NaLiB2C2 (P-6m2)

This crystal was modelled from LiBC (P63/mmc) by making a 2 + 2 superlattice of Li and Na (0001) planes.

We optimised the atoms and lattice with plane-wave r2SCAN in VASP, keeping the symmetry. We then ran the hybrid PBE0@PBE (GPAW) on the result. For comparison we relaxed it with PBEsol (VASP).

Computing times, on virtual CPUs of a shared Intel Xeon server
Method | k-points | One run
r2SCAN (VASP) | 11×11×2 | not given
r2SCAN (GPAW) | 11×11×2 | 2.2 min on 6 CPUs
PBEsol (VASP) | 11×11×2 | not given
mBJ (VASP) | 11×11×2 | not given
PBE0@PBE (GPAW) | 6×6×1 | 53 s on 2 CPUs
One run is the wall time to compute the 12-atom cell from scratch, at fixed geometry with those k-points, plus any analysis of its bands, orbitals and charges, which differs between methods.

The formation energy's elemental references include diamond-cubic C.

{"space_group": "P-6m2 (No. 187)", "abc_angstrom": [2.774, 2.774, 15.3], "angles": [90, 90, 120], "sites": [["Na", "2g", 0, 0, 0.1357], ["Li", "2g", 0, 0, 0.3856], ["B", "1e", 0.6667, 0.3333, 0], ["B", "1f", 0.6667, 0.3333, 0.5], ["B", "2h", 0.3333, 0.6667, 0.2721], ["C", "2i", 0.6667, 0.3333, 0.2719], ["C", "1c", 0.3333, 0.6667, 0], ["C", "1d", 0.3333, 0.6667, 0.5]]}

Property | Method and value
Band gap (eV) | r2SCAN gives 1.20, PBE0@PBE gives 2.47, PBEsol gives 0.89
Formation energy (eV/atom) | r2SCAN gives −0.334, PBEsol gives −0.211
Volume per atom (Å³) | r2SCAN gives 8.50, PBEsol gives 8.48
Bulk modulus (GPa) | PBEsol gives 148
Harmonic-mean electron mass (m_e) | r2SCAN gives 0.303, PBEsol gives 0.282

In r2SCAN the gap is indirect; the valence edge is mainly C p and B p. mBJ in the program VASP disagrees on the harmonic-mean electron mass, giving 0.422 m_e.

At 0 K, PBEsol finds no imaginary vibration at the zone centre.